Computed properties of Zr2OsCo3 (R-3m)

Zr2OsCo3 was modelled from Zr2FeCo3 (R-3m) by replacing Fe by Os.

How was it computed?
VASP relaxed the cell in PBE, with PBE PAW potentials (Co, Zr_sv, Os), a 450 eV cutoff, Gaussian smearing of 0.1 eV. That geometry also served for r2SCAN (VASP). A copy was also relaxed with the machine-learned potential MACE-MPA-0.

Computing times, on virtual CPUs of a shared server
Method | k-points | One run
PBE (VASP) | 9×9×9 | 2.8 min on 4 CPUs
r2SCAN (VASP) | 9×9×9 | 5.1 min on 16 CPUs
MACE-MPA-0 | n/a | under 1 s on 1 CPU
One run is the wall time to compute the 6-atom cell from scratch, at fixed geometry with those k-points, plus any analysis of its bands, orbitals and charges, which differs between methods.

The density of states is a broadened average over interpolated bands, and can be 20% or more from the value at the Fermi level itself. Bulk Zr2OsCo3 was computed with parallel spins. At its relaxed geometry under PBE, one antiparallel start ends within 15 meV per magnetic atom, so the true order is left open.

Where are the atoms?
data_Zr2OsCo3
_symmetry_space_group_name_H-M 'R-3m'
_symmetry_Int_Tables_number 166
_cell_length_a 4.955
_cell_length_b 4.955
_cell_length_c 12.307
_cell_angle_alpha 90
_cell_angle_beta 90
_cell_angle_gamma 120
loop_
_atom_site_label
_atom_site_fract_x
_atom_site_fract_y
_atom_site_fract_z
Os1 0 0 0.5
Co1 0 0.5 0
Zr1 0 0 0.1245

What does the calculation predict?
Property | PBE | MACE-MPA-0 | r2SCAN
Formation energy (eV/atom) | −0.357 | −0.339 | n/a
Spin moment per atom (μB) | 0.18 | n/a | 0.64
Volume per atom (Å³) | 14.54 | 14.66 | n/a
Bulk modulus (GPa) | n/a | 189 | n/a
Density of states at E_F (states/eV per atom) | 1.15 | n/a | 0.78

It has no band gap in PBE, and the states at the Fermi level are mainly Co d.

What is known of its stability?
At 0 K, MACE-MPA-0 finds no imaginary vibration in a supercell of 48 atoms.